Relaxed structures: Co4GeSi3

In Co4GeSi3, every Co atom was replaced by Ni, Ru, Ir or Pt. Each began in the structure of Co4GeSi3, and the atoms and the lattice relaxed within its symmetry.

Ir4GeSi3 (R3), held on the lattice of Co4GeSi3, relaxed in PBE (VASP):
{"group": "R3", "cell": {"a": 6.323, "c": 7.803}, "sites": [["Ge", "3a", 0, 0, 0.6555], ["Ir", "3a", 0, 0, 0.3346], ["Ir", "9b", 0.1069, 0.713, 0.5559], ["Si", "9b", 0.0424, 0.2707, 0.1141]]}
